Relaxed structures: La3Bi2Se

Films of La3Bi2Se with (10-10) faces were cut to different thicknesses. Each has the bulk's composition, and bare surfaces. Indices refer to the conventional cell of the ordered crystal (P-3m1). The in-plane lattice was held at the bulk's, and all atoms relaxed.

La3Bi2Se (P-3m1), relaxed in r2SCAN:
{"group": "P-3m1", "cell": {"a": 4.59, "c": 11.179}, "sites": [["Bi", "2d", "1/3", "2/3", 0.8246], ["La", "1a", 0, 0, 0], ["La", "2d", "1/3", "2/3", 0.3477], ["Se", "1b", 0, 0, 0.5]]}

The (10-10) surface of La3Bi2Se (P-3m1), 3.9 Å film, relaxed in PBEsol:
6
Lattice="4.5205 0 0 0 11.0105 0 0 0 15.6101" pbc="T T F"
La 0 4.063 6.704
Bi 0 9.016 6.728
La 2.26 0 7.805
Se 2.26 5.505 7.805
Bi 0 1.995 8.882
La 0 6.947 8.906

The (10-10) surface of La3Bi2Se (P-3m1), 3.9 Å film, relaxed in r2SCAN:
6
Lattice="4.5901 0 0 0 11.1794 0 0 0 15.6101" pbc="T T F"
La 0 4.094 6.747
Bi 0 9.188 6.708
La 2.295 0 7.805
Se 2.295 5.59 7.805
Bi 0 1.992 8.902
La 0 7.085 8.863

The (10-10) surface of La3Bi2Se (P-3m1), 7.8 Å film, relaxed in PBEsol:
12
Lattice="4.5205 0 0 0 11.0105 0 0 0 19.5252" pbc="T T F"
Bi 0 8.528 6.508
La 0 5.368 6.595
La 2.26 10.465 7.873
Se 2.26 5.952 8.195
Bi 0 1.792 8.396
La 0 7.436 9.652
La 2.26 3.575 9.874
Bi 2.26 9.219 11.129
Se 0 5.058 11.33
La 0 0.545 11.653
La 2.26 5.642 12.93
Bi 2.26 2.482 13.017

The (10-10) surface of La3Bi2Se (P-3m1), 7.8 Å film, relaxed in r2SCAN:
12
Lattice="4.5901 0 0 0 11.1794 0 0 0 19.5252" pbc="T T F"
La 0 5.723 6.411
Bi 0 8.805 6.437
La 2.295 10.699 7.805
Se 2.295 5.953 8.14
Bi 0 1.786 8.524
La 0 7.57 9.604
La 2.295 3.609 9.921
Bi 2.295 9.394 11.001
Se 0 5.226 11.385
La 0 0.48 11.72
Bi 2.295 2.374 13.088
La 2.295 5.457 13.114

The (10-10) surface of La3Bi2Se (P-3m1), 11.7 Å film, relaxed in PBEsol:
18
Lattice="4.5205 0 0 0 11.0105 0 0 0 23.4403" pbc="T T F"
Bi 0 8.718 6.418
La 0 4.301 6.865
La 2.26 10.659 7.654
Se 2.26 5.596 8.001
Bi 0 1.849 8.844
La 0 7.211 9.233
La 2.26 3.795 10.421
Bi 2.26 9.154 10.453
La 0 0 11.72
Se 0 5.505 11.72
Bi 2.26 1.857 12.987
La 2.26 7.216 13.019
La 0 3.799 14.207
Bi 0 9.162 14.596
Se 2.26 5.414 15.44
La 2.26 0.352 15.787
La 0 6.71 16.575
Bi 0 2.292 17.023

The (10-10) surface of La3Bi2Se (P-3m1), 11.7 Å film, relaxed in r2SCAN:
18
Lattice="4.5901 0 0 0 11.1794 0 0 0 23.4403" pbc="T T F"
Bi 0 8.892 6.37
La 0 4.38 6.798
La 2.295 10.791 7.557
Se 2.295 5.643 7.987
Bi 0 1.905 8.78
La 0 7.355 9.154
La 2.295 3.8 10.398
Bi 2.295 9.297 10.433
La 0 0 11.72
Se 0 5.59 11.72
Bi 2.295 1.882 13.008
La 2.295 7.379 13.042
La 0 3.825 14.286
Bi 0 9.275 14.66
Se 2.295 5.536 15.454
La 2.295 0.388 15.884
La 0 6.799 16.643
Bi 0 2.287 17.07

The (10-10) surface of La3Bi2Se (P-3m1), 15.7 Å film, relaxed in PBEsol:
24
Lattice="4.5205 0 0 0 11.0105 0 0 0 27.3554" pbc="T T F"
Bi 0 8.392 6.448
La 0 4.806 6.774
La 2.26 10.559 7.574
Se 2.26 5.66 8.233
Bi 0 1.952 8.578
La 0 7.244 9.46
La 2.26 3.708 10.443
Bi 2.26 9.255 10.452
La 0 0.138 11.637
Se 0 5.396 11.798
La 2.26 7.169 13.005
Bi 2.26 1.881 13.123
Bi 0 9.13 14.232
La 0 3.842 14.351
Se 2.26 5.615 15.558
La 2.26 10.873 15.719
Bi 0 1.755 16.904
La 0 7.303 16.913
La 2.26 3.766 17.896
Bi 2.26 9.059 18.777
Se 0 5.351 19.123
La 0 0.452 19.782
La 2.26 6.205 20.581
Bi 2.26 2.619 20.907

The (10-10) surface of La3Bi2Se (P-3m1), 15.7 Å film, relaxed in r2SCAN:
24
Lattice="4.5901 0 0 0 11.1794 0 0 0 27.3554" pbc="T T F"
Bi 0 8.56 6.36
La 0 4.961 6.654
La 2.295 10.676 7.455
Se 2.295 5.719 8.179
Bi 0 1.993 8.488
La 0 7.381 9.364
La 2.295 3.7 10.338
Bi 2.295 9.386 10.407
La 0 0.11 11.609
Se 0 5.487 11.767
La 2.295 7.313 13.009
Bi 2.295 1.915 13.084
La 0 3.866 14.346
Bi 0 9.264 14.271
Se 2.295 5.692 15.588
La 2.295 11.069 15.746
Bi 0 1.793 16.948
La 0 7.48 17.017
La 2.295 3.798 17.991
Bi 2.295 9.187 18.867
Se 0 5.461 19.176
La 0 0.503 19.9
La 2.295 6.218 20.701
Bi 2.295 2.62 20.996
